Monoclinic Nb2WTaC4 from first principles

Nb2WTaC4 was modelled from Nb2WMoC4 (Cm; itself made from WC by substitution) by replacing Mo by Ta.

Structure relaxed by r2SCAN in our DFT code. Relaxed separately: the hybrid HSE06 (our DFT code).

Computing times, on virtual CPUs of a shared AMD EPYC server
Method | k-points | One run
r2SCAN (our DFT code) | 13×13×5 | 3 min on 1 CPU
r2SCAN+SOC (our DFT code) | 13×13×5 | 2.6 min on 2 CPUs
HSE06 (our DFT code) | 11×11×4 | 68 s on 6 CPUs
HISS+SOC (our DFT code) | 11×11×4 | 3.2 min on 16 CPUs
One run is the wall time to compute the 8-atom cell from scratch, at fixed geometry with those k-points, plus any analysis of its bands, orbitals and charges, which differs between methods.

The formation energy's elemental references include diamond-cubic C. The resistivity is only the part that phonons cause in a perfect, ordered crystal, by the Boltzmann equation with harmonic phonons and no thermal expansion. In tests, half of 74 compounds measured 1.1 to 2 times r2SCAN's value, or 1.2 to 2.1 times PBEsol's, in part from their defects. A quarter measured more, carbides often several times as much, and a few about a third less than was computed. Spin-orbit coupling is left out, and can matter with Ta or W: in tests with Ta, W, Re, Ir and Pt, leaving it out put the resistivity 4 to 36% low. With a mean free path under about 3 nm a real metal's resistivity begins to saturate. That is left out, and may be why PBEsol puts titanium's and vanadium's about 25% high. Vanadium's is 60% high in r2SCAN, which makes its coupling too strong. The mean over directions is the inverse of the mean conductivity, and is near a polycrystal's value. HSE06 tends to make a metal's bands too wide and its moments too large, so a GGA is often nearer to measurement.

The crystal is monoclinic, Cm (No. 8), with a = 7.702 Å, b = 3.012 Å, c = 7.798 Å, β = 95.2°. Its sites are C 2a (0.457, 0, 0.212), 2a (0.213, 0, 0.463), 2a (0.953, 0, 0.710), 2a (0.710, 0, 0.947); Nb 2a (0.997, 0, 0.996), 2a (0.750, 0, 0.250); Ta 2a (0.505, 0, 0.505); W 2a (0.249, 0, 0.749).

At 0 K, r2SCAN finds no imaginary vibration in a supercell of 400 atoms.

Property | r2SCAN | HSE06
Formation energy (eV/atom) | −0.251 | −0.217
Volume per atom (Å³) | 11.26 | 11.11
Resistivity from phonons at 300 K (mean over directions), in μΩ cm | 89.5 | n/a

It has no band gap in r2SCAN. It has none in HSE06 or HISS+SOC either. SOGGA11 in the program VASP disagrees on the formation energy, giving −0.412 eV/atom.